Relaxed structures: Cs2Sr2AsSb

One point defect at a time was put into Cs2Sr2AsSb: Sr-on-Cs antisite (14-fold site); Sr interstitial. The perfect cell has 24 atoms. Its lattice was held, and the atoms relaxed.

A neutral Sr-on-Cs antisite (14-fold site) in Cs2Sr2AsSb (P4mm), 24-atom cell, spin-polarized, relaxed in r2SCAN:
{"group": "I4mm", "cell": {"a": 11.185, "c": 17.247}, "sites": [["As", "2a", 0, 0, 0.3479], ["As", "2a", 0, 0, 0.8231], ["As", "4b", 0, 0.5, 0.3478], ["Cs", "2a", 0, 0, 0.1263], ["Cs", "4b", 0, 0.5, 0.1266], ["Cs", "8c", 0.2411, 0.2411, 0.2505], ["Sb", "8c", 0.2471, 0.2471, 0.0338], ["Sr", "2a", 0, 0, 0.6344], ["Sr", "8d", 0, 0.2486, 0.9252], ["Sr", "8d", 0, 0.2486, 0.435]]}

A neutral Sr-on-Cs antisite (14-fold site) in Cs2Sr2AsSb (P4mm), 24-atom cell, spin-polarized, relaxed in PBEsol:
{"group": "I4mm", "cell": {"a": 11.024, "c": 16.964}, "sites": [["As", "2a", 0, 0, 0.3465], ["As", "2a", 0, 0, 0.8219], ["As", "4b", 0, 0.5, 0.3465], ["Cs", "2a", 0, 0, 0.1291], ["Cs", "4b", 0, 0.5, 0.1262], ["Cs", "8c", 0.2459, 0.2459, 0.2512], ["Sb", "8c", 0.2496, 0.2496, 0.0362], ["Sr", "2a", 0, 0, 0.626], ["Sr", "8d", 0, 0.2477, 0.9271], ["Sr", "8d", 0, 0.249, 0.4329]]}

A neutral Sr interstitial in Cs2Sr2AsSb (P4mm), 24-atom cell, relaxed in r2SCAN:
25
Lattice="0 -11.1845 0 -11.1845 0 0 5.5923 -5.5923 -8.6234" pbc="T T T"
Sr 4.207 -11.185 -8.489
Cs -3.209 -11.185 -7.997
Cs -2.735 -14.401 -6.443
Cs 2.585 -14.215 -6.391
Cs 2.585 -8.154 -6.391
Cs -2.735 -7.968 -6.443
Sb -5.649 -11.185 -5.17
Sb -0.027 -5.592 -5.077
Sb -5.691 -5.592 -4.909
Sb -0.148 -11.185 -4.847
Sr -8.457 -11.185 -3.285
Sr -2.791 -5.592 -3.261
Sr -5.647 -8.4 -3.235
Sr -5.647 -2.785 -3.235
Sr -2.869 -11.185 -3.138
Sr -8.565 -5.592 -3.035
Sr -0.031 -8.227 -2.917
Sr -0.031 -2.958 -2.917
As -8.31 -8.495 -1.694
As -8.31 -2.69 -1.694
As -2.916 -8.312 -1.61
As -2.916 -2.873 -1.61
Cs -5.678 -11.185 -0.232
Cs -0.036 -11.185 -0.066
Cs -5.269 -5.592 -0.08

A neutral Sr interstitial in Cs2Sr2AsSb (P4mm), 24-atom cell, relaxed in PBEsol:
25
Lattice="0 -11.0236 0 -11.0236 0 0 5.5118 -5.5118 -8.4819" pbc="T T T"
Sr 4.148 -11.024 -8.366
Cs -3.168 -11.024 -7.868
Cs -2.688 -14.181 -6.32
Cs 2.556 -14.005 -6.288
Cs 2.556 -8.042 -6.288
Cs -2.688 -7.866 -6.32
Sb -5.563 -11.024 -5.106
Sb -0.022 -5.512 -5.005
Sb -5.619 -5.512 -4.854
Sb -0.156 -11.024 -4.8
Sr -8.335 -11.024 -3.239
Sr -5.566 -8.285 -3.176
Sr -2.766 -5.512 -3.222
Sr -5.566 -2.739 -3.176
Sr -2.832 -11.024 -3.072
Sr -8.43 -5.512 -2.99
Sr -0.033 -8.124 -2.885
Sr -0.033 -2.9 -2.885
As -8.201 -8.375 -1.632
As -2.869 -8.184 -1.56
As -2.869 -2.84 -1.56
As -8.201 -2.649 -1.632
Cs -5.607 -11.024 -0.224
Cs -0.016 -11.024 -0.067
Cs -5.198 -5.512 -0.086
